Relaxed structures: Sc2In2AlN5

In Sc2In2AlN5, one Sc atom in 8 was replaced by Ti or Hf. All runs used one cell of 40 atoms, in which the atoms and the lattice relaxed.

Ti substituting for Sc in Sc2In2AlN5 (R-3m), 1 in 8, spin-polarized, relaxed in PBEsol:
{"group": "R3m", "cell": {"a": 6.312, "c": 38.414}, "sites": [["Al", "3a", 0, 0, 0.4993], ["Al", "9b", 0.0019, 0.501, 0.5003], ["In", "3a", 0, 0, 0.2974], ["In", "3a", 0, 0, 0.7025], ["In", "9b", 0, 0.5, 0.2976], ["In", "9b", 0.1667, 0.3333, 0.0358], ["N", "3a", 0, 0, 0.1958], ["N", "3a", 0, 0, 0.4049], ["N", "3a", 0, 0, 0.5951], ["N", "3a", 0, 0, 0.8042], ["N", "3a", 0, 0, 0.9999], ["N", "9b", 0.0012, 0.5006, 0.9997], ["N", "9b", 0.0088, 0.5044, 0.5942], ["N", "9b", 0.1669, 0.3337, 0.7383], ["N", "9b", 0.1678, 0.3355, 0.1381], ["N", "9b", 0.172, 0.344, 0.5297], ["Sc", "3a", 0, 0, 0.1046], ["Sc", "9b", 0.0001, 0.5001, 0.8958], ["Sc", "9b", 0.1669, 0.3339, 0.4375], ["Ti", "3a", 0, 0, 0.8954]]}

Ti substituting for Sc in Sc2In2AlN5 (R-3m), 1 in 8, spin-polarized, relaxed in r2SCAN (second run):
{"group": "R3m", "cell": {"a": 6.332, "c": 38.579}, "sites": [["Al", "3a", 0, 0, 0.5008], ["Al", "9b", 0.1682, 0.3363, 0.8329], ["In", "3a", 0, 0, 0.2978], ["In", "3a", 0, 0, 0.7024], ["In", "9b", 0.0001, 0.5, 0.7023], ["In", "9b", 0.1667, 0.3334, 0.6311], ["N", "3a", 0, 0, 0.0001], ["N", "3a", 0, 0, 0.1957], ["N", "3a", 0, 0, 0.4045], ["N", "3a", 0, 0, 0.5955], ["N", "3a", 0, 0, 0.8043], ["N", "9b", 0.0004, 0.5002, 0.5954], ["N", "9b", 0.0023, 0.5012, 0.1953], ["N", "9b", 0.0095, 0.5048, 0.8038], ["N", "9b", 0.1671, 0.3342, 0.3336], ["N", "9b", 0.1703, 0.3405, 0.7386], ["Sc", "3a", 0, 0, 0.8955], ["Sc", "9b", 0.0005, 0.5002, 0.896], ["Sc", "9b", 0.1667, 0.3334, 0.4375], ["Ti", "3a", 0, 0, 0.1042]]}

Hf substituting for Sc in Sc2In2AlN5 (R-3m), 1 in 8, relaxed in r2SCAN:
{"group": "R3m", "cell": {"a": 6.353, "c": 38.716}, "sites": [["Al", "3a", 0, 0, 0.9995], ["Al", "9b", 0.1693, 0.3385, 0.3326], ["Hf", "3a", 0, 0, 0.3953], ["In", "3a", 0, 0, 0.2026], ["In", "3a", 0, 0, 0.798], ["In", "9b", 0.0017, 0.5008, 0.7984], ["In", "9b", 0.1668, 0.3337, 0.5358], ["N", "3a", 0, 0, 0.0959], ["N", "3a", 0, 0, 0.3044], ["N", "3a", 0, 0, 0.4998], ["N", "3a", 0, 0, 0.6954], ["N", "3a", 0, 0, 0.9045], ["N", "9b", 0.0011, 0.5006, 0.4999], ["N", "9b", 0.0039, 0.5019, 0.0952], ["N", "9b", 0.1667, 0.3335, 0.2377], ["N", "9b", 0.1668, 0.3336, 0.6381], ["N", "9b", 0.1682, 0.3365, 0.0293], ["Sc", "3a", 0, 0, 0.6036], ["Sc", "9b", 0, 0.5, 0.396], ["Sc", "9b", 0.1669, 0.3338, 0.9374]]}

Hf substituting for Sc in Sc2In2AlN5 (R-3m), 1 in 8, relaxed in PBEsol:
{"group": "R3m", "cell": {"a": 6.337, "c": 38.544}, "sites": [["Al", "3a", 0, 0, 0.5004], ["Al", "9b", 0.0049, 0.5025, 0.5007], ["Hf", "3a", 0, 0, 0.1049], ["In", "3a", 0, 0, 0.2972], ["In", "3a", 0, 0, 0.7022], ["In", "9b", 0.0003, 0.5002, 0.2973], ["In", "9b", 0.1675, 0.335, 0.0351], ["N", "3a", 0, 0, 0.0002], ["N", "3a", 0, 0, 0.1956], ["N", "3a", 0, 0, 0.4045], ["N", "3a", 0, 0, 0.5951], ["N", "3a", 0, 0, 0.8045], ["N", "9b", 0.0001, 0.5, 0.5952], ["N", "9b", 0.0002, 0.5001, 0.1954], ["N", "9b", 0.0024, 0.5012, 0.804], ["N", "9b", 0.1672, 0.3345, 0.3334], ["N", "9b", 0.1684, 0.3368, 0.7385], ["Sc", "3a", 0, 0, 0.8963], ["Sc", "9b", 0.0003, 0.5002, 0.8958], ["Sc", "9b", 0.1667, 0.3334, 0.4375]]}
